Relaxed structures: Sc5Bi4Te

In Sc5Bi4Te, a fraction x of the Bi atoms was replaced by Sb. Every composition used one cell of 10 atoms with 4 of these sites, and the atoms and the lattice relaxed.

Sc5Bi4Te (I4/m), relaxed in PBEsol (GPAW):
{"group": "I4/m", "cell": {"a": 9.343, "c": 5.914}, "sites": [["Bi", "8h", 0.0996, 0.7001, 0], ["Sc", "2a", 0, 0, 0], ["Sc", "8h", 0.1006, 0.7002, 0.5], ["Te", "2b", 0, 0, 0.5]]}

Sc5Bi3SbTe (Cm), relaxed in PBEsol (GPAW):
{"group": "Cm", "cell": {"a": 13.145, "b": 5.885, "c": 9.298, "beta": 134.96}, "sites": [["Bi", "2a", 0.1009, 0, 0.4028], ["Bi", "2a", 0.2024, 0.5, 0.8007], ["Bi", "2a", 0.3982, 0.5, 0.5997], ["Sb", "2a", 0.2999, 0, 0.2001], ["Sc", "2a", 0.0059, 0, 0.0055], ["Sc", "2a", 0.0949, 0.5, 0.3951], ["Sc", "2a", 0.2004, 0, 0.8067], ["Sc", "2a", 0.2997, 0.5, 0.1991], ["Sc", "2a", 0.399, 0, 0.5934], ["Te", "2a", 0.4988, 0, 0.9969]]}

Sc5Bi2Sb2Te (C2/m), relaxed in PBEsol (GPAW):
{"group": "C2/m", "cell": {"a": 13.082, "b": 5.856, "c": 9.253, "beta": 134.97}, "sites": [["Bi", "4i", 0.1994, 0.5, 0.5964], ["Sb", "4i", 0.0987, 0, 0.8009], ["Sc", "2a", 0, 0, 0], ["Sc", "4i", 0.1058, 0.5, 0.8065], ["Sc", "4i", 0.1941, 0, 0.5986], ["Te", "2b", 0, 0.5, 0]]}

Sc5BiSb3Te (Cm), relaxed in PBEsol (GPAW):
{"group": "Cm", "cell": {"a": 13.024, "b": 5.826, "c": 9.208, "beta": 134.99}, "sites": [["Bi", "2a", 0.2015, 0.5, 0.8032], ["Sb", "2a", 0.0997, 0, 0.3995], ["Sb", "2a", 0.3007, 0, 0.1979], ["Sb", "2a", 0.3992, 0.5, 0.6025], ["Sc", "2a", 0.0056, 0, 0.0052], ["Sc", "2a", 0.1004, 0.5, 0.4002], ["Sc", "2a", 0.1945, 0, 0.7956], ["Sc", "2a", 0.3055, 0.5, 0.2097], ["Sc", "2a", 0.3938, 0, 0.5892], ["Te", "2a", 0.4989, 0, 0.997]]}
